Relaxed structures: HgMg3S2Se2

In HgMg3S2Se2, every Mg atom was replaced by Be or Cd. Each began in the structure of HgMg3S2Se2, and the atoms and the lattice relaxed within its symmetry.

HgMg3S2Se2 (Pmm2), relaxed in HSE06:
{"group": "Pmm2", "cell": {"a": 4.161, "b": 4.168, "c": 11.635}, "sites": [["Hg", "1c", 0.5, 0, 0.8813], ["Mg", "1b", 0, 0.5, 0.1238], ["Mg", "1b", 0, 0.5, 0.6126], ["Mg", "1c", 0.5, 0, 0.3815], ["S", "1d", 0.5, 0.5, 0.0103], ["S", "1d", 0.5, 0.5, 0.4973], ["Se", "1a", 0, 0, 0.2528], ["Se", "1a", 0, 0, 0.7404]]}

HgBe3S2Se2 (Pmm2), relaxed in HSE06:
{"group": "Pmm2", "cell": {"a": 3.642, "b": 3.676, "c": 10.854}, "sites": [["Be", "1b", 0, 0.5, 0.1443], ["Be", "1b", 0, 0.5, 0.5936], ["Be", "1c", 0.5, 0, 0.3811], ["Hg", "1c", 0.5, 0, 0.8816], ["S", "1d", 0.5, 0.5, 0.042], ["S", "1d", 0.5, 0.5, 0.4867], ["Se", "1a", 0, 0, 0.2626], ["Se", "1a", 0, 0, 0.7082]]}

HgCd3S2Se2 (Pmm2), relaxed in HSE06:
{"group": "Pmm2", "cell": {"a": 4.261, "b": 4.261, "c": 12.033}, "sites": [["Cd", "1b", 0, 0.5, 0.6192], ["Cd", "1c", 0.5, 0, 0.3818], ["Cd", "1c", 0.5, 0, 0.8802], ["Hg", "1b", 0, 0.5, 0.1192], ["S", "1d", 0.5, 0.5, 0.5004], ["S", "1d", 0.5, 0.5, 0.9984], ["Se", "1a", 0, 0, 0.2513], ["Se", "1a", 0, 0, 0.7496]]}

HgCd3S2Se2 (Pmm2), held on the lattice of HgMg3S2Se2, relaxed in HSE06:
{"group": "Pmm2", "cell": {"a": 4.162, "b": 4.168, "c": 11.635}, "sites": [["Cd", "1b", 0, 0.5, 0.1197], ["Cd", "1b", 0, 0.5, 0.6178], ["Cd", "1c", 0.5, 0, 0.3813], ["Hg", "1c", 0.5, 0, 0.8815], ["S", "1d", 0.5, 0.5, 0.0017], ["S", "1d", 0.5, 0.5, 0.4994], ["Se", "1a", 0, 0, 0.2503], ["Se", "1a", 0, 0, 0.7483]]}

HgCd3S2Se2 (Pmm2), held on the lattice of HgMg3S2Se2, relaxed in PBEsol:
{"group": "Pmm2", "cell": {"a": 4.155, "b": 4.159, "c": 11.547}, "sites": [["Cd", "1b", 0, 0.5, 0.1198], ["Cd", "1b", 0, 0.5, 0.6171], ["Cd", "1c", 0.5, 0, 0.3814], ["Hg", "1c", 0.5, 0, 0.8819], ["S", "1d", 0.5, 0.5, 0.0023], ["S", "1d", 0.5, 0.5, 0.4992], ["Se", "1a", 0, 0, 0.2505], ["Se", "1a", 0, 0, 0.7478]]}

HgCd3S2Se2 (Pmm2), held on the lattice of HgMg3S2Se2, relaxed in r2SCAN:
{"group": "Pmm2", "cell": {"a": 4.159, "b": 4.169, "c": 11.632}, "sites": [["Cd", "1b", 0, 0.5, 0.12], ["Cd", "1b", 0, 0.5, 0.6175], ["Cd", "1c", 0.5, 0, 0.3814], ["Hg", "1c", 0.5, 0, 0.8818], ["S", "1d", 0.5, 0.5, 0.0022], ["S", "1d", 0.5, 0.5, 0.4991], ["Se", "1a", 0, 0, 0.2504], ["Se", "1a", 0, 0, 0.7477]]}
